Relaxed structures: MnS

One point defect at a time was put into MnS: S vacancy; H interstitial. The perfect cell has 28 atoms. Its lattice was held, and the atoms relaxed.

MnS (R-3m), spin-polarized, relaxed in PBEsol (GPAW):
{"group": "R-3m", "cell": {"a": 3.579, "c": 8.652}, "sites": [["Mn", "3a", 0, 0, 0], ["S", "3b", 0, 0, 0.5]]}

A neutral S vacancy in MnS (R-3m), 28-atom cell, spin-polarized, relaxed in PBEsol (GPAW):
{"group": "R3", "cell": {"a": 9.47, "c": 17.305}, "sites": [["Mn", "3a", 0, 0, 0.0074], ["Mn", "3a", 0, 0, 0.5103], ["Mn", "9b", 0.0503, 0.2517, 0.6825], ["Mn", "9b", 0.0522, 0.2589, 0.1663], ["Mn", "9b", 0.1449, 0.7243, 0.4973], ["Mn", "9b", 0.186, 0.7084, 0.9643], ["S", "3a", 0, 0, 0.752], ["S", "9b", 0.0415, 0.2349, 0.9204], ["S", "9b", 0.0435, 0.2217, 0.4127], ["S", "9b", 0.1406, 0.7173, 0.2544], ["S", "9b", 0.1546, 0.7205, 0.7621]]}

A neutral H interstitial in MnS (R-3m), 28-atom cell, spin-polarized, relaxed in PBEsol (GPAW):
{"group": "R3", "cell": {"a": 9.47, "c": 17.305}, "sites": [["H", "3a", 0, 0, 0.1654], ["Mn", "3a", 0, 0, 0.2547], ["Mn", "3a", 0, 0, 0.7872], ["Mn", "9b", 0.0504, 0.236, 0.4496], ["Mn", "9b", 0.053, 0.2389, 0.9554], ["Mn", "9b", 0.1295, 0.7058, 0.7864], ["Mn", "9b", 0.1429, 0.7117, 0.2904], ["S", "3a", 0, 0, 0.0371], ["S", "3a", 0, 0, 0.5368], ["S", "9b", 0.0507, 0.2398, 0.7049], ["S", "9b", 0.0529, 0.2552, 0.2034], ["S", "9b", 0.143, 0.7151, 0.5373], ["S", "9b", 0.1484, 0.7129, 0.0324]]}
